Crystal record: PbCdH4 (P4/mmm)

PbCdH4 was built from PbCdF4 (P4/mmm; itself made from CdF2 by substitution) by replacing F by H.

Quantum ESPRESSO relaxed the cell in PBE, with GBRV 1.5 ultrasoft PBE pseudopotentials, cutoffs of 45 Ry for the orbitals and 360 Ry for the density, and Gaussian smearing of 0.1 eV. A copy was also relaxed with the machine-learned potential PET-MAD-S 1.6.

Computing times, on virtual CPUs of a shared server
Method | k-points | One run
PBE (Quantum ESPRESSO) | 11×11×8 | 1.7 min on 1 CPU
TPSS (VASP) | 11×11×8 | not given
PET-MAD-S 1.6 | n/a | under 1 s on 1 CPU
One run is the wall time to compute the 6-atom cell from scratch, at fixed geometry with those k-points, plus any analysis of its bands, orbitals and charges, which differs between methods.

A machine-learned potential finds that this structure, once disturbed, distorts and gains at least 180 meV per atom. The density of states is a broadened average over interpolated bands, and can be 20% or more from the value at the Fermi level itself.

The crystal is tetragonal (P4/mmm). Its primitive cell in fractional coordinates:
a, b, c = 3.765, 3.765, 5.395 Å; α, β, γ = 90°, 90°, 90°
H 0.5 0 0.233
H 0.5 0 0.767
H 0 0.5 0.767
H 0 0.5 0.233
Cd 0 0 0
Pb 0.5 0.5 0.5

At 0 K, PBE finds it unstable, with imaginary vibration at the zone centre (down to 495i cm⁻¹). In PBE it is unstable against its elements.

Method | Formation energy (eV/atom) | Volume per atom (Å³) | Density of states at E_F (states/eV per atom) | Highest phonon at Γ (cm⁻¹)
PBE | 0.483 | 12.74 | 0.12 | 920
PET-MAD-S 1.6 | 0.475 | 12.31 | n/a | 1043

It has no band gap in PBE, and the states at the Fermi level are mainly H s and Cd s.